Relaxed structures: Al3P2Sb

In Al3P2Sb, every Sb atom was replaced by N or Bi. Each began in the structure of Al3P2Sb, and the atoms and the lattice relaxed within its symmetry.

Al3P2Sb (P-4m2), relaxed in r2SCAN (our DFT code):
{"group": "P-4m2", "cell": {"a": 4.041, "c": 17.069}, "sites": [["Al", "1a", 0, 0, 0], ["Al", "1c", 0.5, 0.5, 0.5], ["Al", "2e", 0, 0, 0.3072], ["Al", "2f", 0.5, 0.5, 0.1533], ["P", "2g", 0, 0.5, 0.0767], ["P", "2g", 0, 0.5, 0.7699], ["Sb", "2g", 0, 0.5, 0.4038]]}

Al3P2Sb (P-4m2), relaxed in PBEsol (our DFT code):
{"group": "P-4m2", "cell": {"a": 4.035, "c": 17.006}, "sites": [["Al", "1a", 0, 0, 0], ["Al", "1c", 0.5, 0.5, 0.5], ["Al", "2e", 0, 0, 0.3068], ["Al", "2f", 0.5, 0.5, 0.1531], ["P", "2g", 0, 0.5, 0.0766], ["P", "2g", 0, 0.5, 0.7702], ["Sb", "2g", 0, 0.5, 0.4036]]}

Al3P2Sb (P-4m2), relaxed in r2SCAN+D4 (our DFT code):
{"group": "P-4m2", "cell": {"a": 4.029, "c": 17.009}, "sites": [["Al", "1a", 0, 0, 0], ["Al", "1c", 0.5, 0.5, 0.5], ["Al", "2e", 0, 0, 0.307], ["Al", "2f", 0.5, 0.5, 0.1532], ["P", "2g", 0, 0.5, 0.0766], ["P", "2g", 0, 0.5, 0.7701], ["Sb", "2g", 0, 0.5, 0.4037]]}

Al3P2Sb (P-4m2), relaxed in r2SCAN0 (our DFT code):
{"group": "P-4m2", "cell": {"a": 4.022, "c": 17.023}, "sites": [["Al", "1a", 0, 0, 0], ["Al", "1c", 0.5, 0.5, 0.5], ["Al", "2e", 0, 0, 0.3077], ["Al", "2f", 0.5, 0.5, 0.1535], ["P", "2g", 0, 0.5, 0.0768], ["P", "2g", 0, 0.5, 0.7695], ["Sb", "2g", 0, 0.5, 0.404]]}

Al3P2Sb (P-4m2), relaxed in vdW-DF-cx (SIESTA):
{"group": "P-4m2", "cell": {"a": 4.068, "c": 17.15}, "sites": [["Al", "1a", 0, 0, 0], ["Al", "1c", 0.5, 0.5, 0.5], ["Al", "2e", 0, 0, 0.307], ["Al", "2f", 0.5, 0.5, 0.153], ["P", "2g", 0, 0.5, 0.0766], ["P", "2g", 0, 0.5, 0.7702], ["Sb", "2g", 0, 0.5, 0.4036]]}

Al3P2N (P-4m2), relaxed in PBEsol (our DFT code):
{"group": "P-4m2", "cell": {"a": 3.652, "c": 14.747}, "sites": [["Al", "1a", 0, 0, 0], ["Al", "1c", 0.5, 0.5, 0.5], ["Al", "2e", 0, 0, 0.3906], ["Al", "2f", 0.5, 0.5, 0.1955], ["N", "2g", 0, 0.5, 0.45], ["P", "2g", 0, 0.5, 0.0977], ["P", "2g", 0, 0.5, 0.7072]]}

Al3P2N (P-4m2), relaxed in r2SCAN+D4 (our DFT code):
{"group": "P-4m2", "cell": {"a": 3.637, "c": 14.781}, "sites": [["Al", "1a", 0, 0, 0], ["Al", "1c", 0.5, 0.5, 0.5], ["Al", "2e", 0, 0, 0.389], ["Al", "2f", 0.5, 0.5, 0.1948], ["N", "2g", 0, 0.5, 0.4488], ["P", "2g", 0, 0.5, 0.0974], ["P", "2g", 0, 0.5, 0.7084]]}

Al3P2N (P-4m2), relaxed in r2SCAN0 (our DFT code):
{"group": "P-4m2", "cell": {"a": 3.632, "c": 14.771}, "sites": [["Al", "1a", 0, 0, 0], ["Al", "1c", 0.5, 0.5, 0.5], ["Al", "2e", 0, 0, 0.3895], ["Al", "2f", 0.5, 0.5, 0.195], ["N", "2g", 0, 0.5, 0.4492], ["P", "2g", 0, 0.5, 0.0975], ["P", "2g", 0, 0.5, 0.708]]}

Al3P2N (P-4m2), relaxed in HSE06 (our DFT code):
{"group": "P-4m2", "cell": {"a": 3.646, "c": 14.786}, "sites": [["Al", "1a", 0, 0, 0], ["Al", "1c", 0.5, 0.5, 0.5], ["Al", "2e", 0, 0, 0.3899], ["Al", "2f", 0.5, 0.5, 0.1952], ["N", "2g", 0, 0.5, 0.4495], ["P", "2g", 0, 0.5, 0.0976], ["P", "2g", 0, 0.5, 0.7077]]}

Al3P2N (P-4m2), relaxed in vdW-DF-cx (SIESTA):
{"group": "P-4m2", "cell": {"a": 3.679, "c": 14.877}, "sites": [["Al", "1a", 0, 0, 0], ["Al", "1c", 0.5, 0.5, 0.5], ["Al", "2e", 0, 0, 0.3892], ["Al", "2f", 0.5, 0.5, 0.1951], ["N", "2g", 0, 0.5, 0.4495], ["P", "2g", 0, 0.5, 0.0976], ["P", "2g", 0, 0.5, 0.7079]]}

Al3P2Bi (P-4m2), relaxed in PBEsol (our DFT code):
{"group": "P-4m2", "cell": {"a": 4.071, "c": 17.195}, "sites": [["Al", "1a", 0, 0, 0], ["Al", "1c", 0.5, 0.5, 0.5], ["Al", "2e", 0, 0, 0.3001], ["Al", "2f", 0.5, 0.5, 0.1495], ["Bi", "2g", 0, 0.5, 0.4003], ["P", "2g", 0, 0.5, 0.0748], ["P", "2g", 0, 0.5, 0.7754]]}

Al3P2Bi (P-4m2), relaxed in r2SCAN+D4 (our DFT code):
{"group": "P-4m2", "cell": {"a": 4.063, "c": 17.194}, "sites": [["Al", "1a", 0, 0, 0], ["Al", "1c", 0.5, 0.5, 0.5], ["Al", "2e", 0, 0, 0.3007], ["Al", "2f", 0.5, 0.5, 0.1499], ["Bi", "2g", 0, 0.5, 0.4006], ["P", "2g", 0, 0.5, 0.075], ["P", "2g", 0, 0.5, 0.7749]]}

Al3P2Bi (P-4m2), relaxed in r2SCAN0 (our DFT code):
{"group": "P-4m2", "cell": {"a": 4.054, "c": 17.199}, "sites": [["Al", "1a", 0, 0, 0], ["Al", "1c", 0.5, 0.5, 0.5], ["Al", "2e", 0, 0, 0.3019], ["Al", "2f", 0.5, 0.5, 0.1505], ["Bi", "2g", 0, 0.5, 0.4012], ["P", "2g", 0, 0.5, 0.0753], ["P", "2g", 0, 0.5, 0.774]]}

Al3P2Bi (P-4m2), relaxed in HSE06 (our DFT code):
{"group": "P-4m2", "cell": {"a": 4.069, "c": 17.26}, "sites": [["Al", "1a", 0, 0, 0], ["Al", "1c", 0.5, 0.5, 0.5], ["Al", "2e", 0, 0, 0.3012], ["Al", "2f", 0.5, 0.5, 0.1502], ["Bi", "2g", 0, 0.5, 0.4009], ["P", "2g", 0, 0.5, 0.0751], ["P", "2g", 0, 0.5, 0.7745]]}

Al3P2Bi (P-4m2), relaxed in vdW-DF-cx (SIESTA):
{"group": "P-4m2", "cell": {"a": 4.104, "c": 17.348}, "sites": [["Al", "1a", 0, 0, 0], ["Al", "1c", 0.5, 0.5, 0.5], ["Al", "2e", 0, 0, 0.3003], ["Al", "2f", 0.5, 0.5, 0.1495], ["Bi", "2g", 0, 0.5, 0.4003], ["P", "2g", 0, 0.5, 0.0748], ["P", "2g", 0, 0.5, 0.7754]]}

Al3P2Bi (P-4m2), held on the lattice of Al3P2Sb, relaxed in r2SCAN (our DFT code):
{"group": "P-4m2", "cell": {"a": 4.041, "c": 17.07}, "sites": [["Al", "1a", 0, 0, 0], ["Al", "1c", 0.5, 0.5, 0.5], ["Al", "2e", 0, 0, 0.3007], ["Al", "2f", 0.5, 0.5, 0.1499], ["Bi", "2g", 0, 0.5, 0.4006], ["P", "2g", 0, 0.5, 0.075], ["P", "2g", 0, 0.5, 0.7748]]}

Al3P2Bi (P-4m2), held on the lattice of Al3P2Sb, relaxed in PBEsol (our DFT code):
{"group": "P-4m2", "cell": {"a": 4.035, "c": 17.006}, "sites": [["Al", "1a", 0, 0, 0], ["Al", "1c", 0.5, 0.5, 0.5], ["Al", "2e", 0, 0, 0.2996], ["Al", "2f", 0.5, 0.5, 0.1493], ["Bi", "2g", 0, 0.5, 0.4002], ["P", "2g", 0, 0.5, 0.0748], ["P", "2g", 0, 0.5, 0.7756]]}

Al3P2Bi (P-4m2), held on the lattice of Al3P2Sb, relaxed in r2SCAN+D4 (our DFT code):
{"group": "P-4m2", "cell": {"a": 4.029, "c": 17.007}, "sites": [["Al", "1a", 0, 0, 0], ["Al", "1c", 0.5, 0.5, 0.5], ["Al", "2e", 0, 0, 0.3005], ["Al", "2f", 0.5, 0.5, 0.1499], ["Bi", "2g", 0, 0.5, 0.4005], ["P", "2g", 0, 0.5, 0.075], ["P", "2g", 0, 0.5, 0.775]]}

Al3P2Bi (P-4m2), held on the lattice of Al3P2Sb, relaxed in r2SCAN0 (our DFT code):
{"group": "P-4m2", "cell": {"a": 4.023, "c": 17.022}, "sites": [["Al", "1a", 0, 0, 0], ["Al", "1c", 0.5, 0.5, 0.5], ["Al", "2e", 0, 0, 0.3017], ["Al", "2f", 0.5, 0.5, 0.1504], ["Bi", "2g", 0, 0.5, 0.4011], ["P", "2g", 0, 0.5, 0.0753], ["P", "2g", 0, 0.5, 0.7741]]}

Al3P2Bi (P-4m2), held on the lattice of Al3P2Sb, relaxed in HSE06 (our DFT code):
{"group": "P-4m2", "cell": {"a": 4.035, "c": 17.071}, "sites": [["Al", "1a", 0, 0, 0], ["Al", "1c", 0.5, 0.5, 0.5], ["Al", "2e", 0, 0, 0.301], ["Al", "2f", 0.5, 0.5, 0.1501], ["Bi", "2g", 0, 0.5, 0.4008], ["P", "2g", 0, 0.5, 0.0751], ["P", "2g", 0, 0.5, 0.7746]]}

Al3P2Bi (P-4m2), held on the lattice of Al3P2Sb, relaxed in vdW-DF-cx (SIESTA):
{"group": "P-4m2", "cell": {"a": 4.068, "c": 17.151}, "sites": [["Al", "1a", 0, 0, 0], ["Al", "1c", 0.5, 0.5, 0.5], ["Al", "2e", 0, 0, 0.3], ["Al", "2f", 0.5, 0.5, 0.1494], ["Bi", "2g", 0, 0.5, 0.4002], ["P", "2g", 0, 0.5, 0.0748], ["P", "2g", 0, 0.5, 0.7755]]}
